Computed properties of Lu2Al2GeSi (Imm2)

This crystal was derived from La2Al2GeSi (Imm2; itself made from LaAlSi by substitution) by replacing La by Lu.

Structure relaxed by PBEsol in the program VASP. Relaxed separately: the machine-learned potential PET-OMat-S.

Computing times, on virtual CPUs of a shared server
Method | k-points | One run
PBEsol (VASP) | 9×9×9 | 2.3 min on 2 CPUs
SCAN (VASP) | 9×9×9 | 5.6 min on 2 CPUs
PET-OMat-S | n/a | under 1 s on 1 CPU
One run is the wall time to compute the 6-atom cell from scratch, at fixed geometry with those k-points, plus any analysis of its bands, orbitals and charges, which differs between methods.

The density of states is a broadened average over interpolated bands, and can be 20% or more from the value at the Fermi level itself. The orbitals' densities at the program's own Fermi level add up to more than the PBEsol density of states. Two such values in three are over 10% too low, and some by half.

Formation energy (eV/atom): PBEsol gives −0.515, PET-OMat-S gives −0.471
Volume per atom (Å³): PBEsol gives 19.25, PET-OMat-S gives 20.02
Density of states at E_F (states/eV per atom): PBEsol gives 0.17

It has no band gap in PBEsol.

At 0 K, PET-OMat-S finds it unstable, with imaginary vibration at the zone centre (down to 38i cm⁻¹).

{"space_group": "Imm2 (No. 44)", "abc_angstrom": [3.965, 3.997, 14.576], "angles": [90, 90, 90], "sites": [["Al", "2a", 0, 0, 0.9558], ["Al", "2b", 0.5, 0, 0.209], ["Si", "2a", 0, 0, 0.7942], ["Ge", "2b", 0.5, 0, 0.046], ["Lu", "2b", 0, 0.5, 0.1251], ["Lu", "2a", 0, 0, 0.3699]]}